Computed properties of Zr2BP (Cmcm)

This crystal was derived from Zr2BN (Cmcm) by replacing N by P.

Method
We optimised the atoms and lattice with plane-wave r2SCAN in our DFT code, keeping the symmetry. For comparison we relaxed it with PBEsol (our DFT code), the machine-learned potential PET-OMat-S and MS1 (VASP).

Computing times, on virtual CPUs of a shared AMD EPYC server
Method | k-points | One run
r2SCAN (our DFT code) | 11×10×10 | 96 s on 1 CPU
PBEsol (our DFT code) | 11×10×10 | 64 s on 1 CPU
r2SCAN (our DFT code, second run) | 11×10×10 | 73 s on 1 CPU
MS1 (VASP) | 11×10×10 | not given
PET-OMat-S | n/a | under 1 s on 1 CPU
One run is the wall time to compute the 8-atom cell from scratch, at fixed geometry with those k-points, plus any analysis of its bands, orbitals and charges, which differs between methods.

The formation energy's elemental references include orthorhombic P. MS1 is a meta-GGA “made simple”, with one fitted parameter. The density of states is a broadened average over interpolated bands, and can be 20% or more from the value at the Fermi level itself.

Structure
The crystal is orthorhombic (Cmcm). Its primitive cell in extended XYZ format, in Å:
8
Lattice="0 0 -3.4317 -3.7197 0 0 -1.8598 10.3501 0" pbc="T T T"
B -3.72 9.917 -2.574
B -1.86 0.433 -0.858
P -3.72 3.831 -2.574
P -1.86 6.519 -0.858
Zr -3.72 1.285 -2.574
Zr -1.86 9.066 -0.858
Zr -3.72 6.407 -2.574
Zr -1.86 3.943 -0.858

Properties
Property | Method and value
Formation energy (eV/atom) | r2SCAN gives −1.027, PBEsol gives −0.991, PET-OMat-S gives −0.931, MS1 gives −0.919
Volume per atom (Å³) | r2SCAN gives 16.51, PBEsol gives 15.98, PET-OMat-S gives 16.37, MS1 gives 16.39
Bulk modulus (GPa) | r2SCAN gives 125, PBEsol gives 130, PET-OMat-S gives 128
Density of states at E_F (states/eV per atom) | r2SCAN gives 0.34, PBEsol gives 0.37, MS1 gives 0.33
Shear modulus (GPa) | r2SCAN gives 67, PBEsol gives 72, PET-OMat-S gives 66
Debye temperature from elasticity (K) | r2SCAN gives 449, PBEsol gives 462, PET-OMat-S gives 444

It has no band gap in r2SCAN, and the states at the Fermi level are mainly Zr d.

Stability
At 0 K, PBEsol finds no imaginary vibration at the zone centre.